Tetragonal BeCdPb2P4 from first principles

This crystal was derived from BeCdSn2P4 (I-4) by replacing Sn by Pb.

How was it computed?
r2SCAN: meta-GGA DFT (our DFT code), gave the structure
HSE06: hybrid DFT (VASP), at the r2SCAN geometry

Computing times, on virtual CPUs of a shared AMD EPYC server
Method | k-points | One run
r2SCAN (our DFT code) | 6×6×6 | 81 s on 1 CPU
r2SCAN+SOC (our DFT code) | 6×6×6 | 2.3 min on 2 CPUs
TASK (VASP) | 6×6×6 | not given
PBE0 (VASP) | 3×3×3 | not given
HSE06 (VASP) | 3×3×3 | not given
One run is the wall time to compute the 8-atom cell from scratch, at fixed geometry with those k-points, plus any analysis of its bands, orbitals and charges, which differs between methods.

Spin-orbit coupling is left out of the properties listed below, though the crystal holds Pb. The formation energy's elemental references include orthorhombic P. For the thermal conductivity, force constants were fitted to randomly displaced supercells, with k-meshes of their own, for the phonons' Boltzmann equation with three-phonon, four-phonon and isotope scattering. The crystal is perfect, ordered and at its 0 K volume, and conduction and scattering by electrons are left out. With r2SCAN or PBEsol, half of about 90 measured crystals came within a fifth and nine in ten within a factor of 2, not counting the softest and most anharmonic, for which no value is given. A random alloy can conduct several times less than an ordered one, and tens of times less if its masses differ widely. A learned potential lacks long-range dipole forces, and is typically 10 to 25% from DFT.

Where are the atoms?
The crystal is tetragonal (I-4). Its primitive cell in fractional coordinates:
a, b, c = 7.084, 7.084, 7.084 Å; α, β, γ = 132.35°, 132.35°, 69.68°
Be 0 0 0
P 0.6639 0.0983 0.9907
P 0.9017 0.8924 0.5657
P 0.1076 0.6732 0.0093
P 0.3268 0.3361 0.4343
Cd 0.25 0.75 0.5
Pb 0.5 0.5 0
Pb 0.75 0.25 0.5

What does the calculation predict?
Property | r2SCAN | HSE06
Band gap (eV) | 0.12 | 0.51
Formation energy (eV/atom) | −0.032 | n/a
Volume per atom (Å³) | 23.80 | n/a
Mean lattice thermal conductivity at 300 K (W/(m K)) | 12.4 | n/a

The r2SCAN gap is so narrow that the bands may be crossed or inverted. PBE0 typically makes a semiconductor's gap 0.5 eV too wide. The hybrid PBE0 in the program VASP disagrees on the band gap, giving 1.08 eV. The machine-learned potential PET-OMAD-S disagrees on the mean lattice thermal conductivity at 300 K, giving 7.3 W/(m K).

What is known of its stability?
At 0 K, r2SCAN finds no imaginary vibration at the zone centre.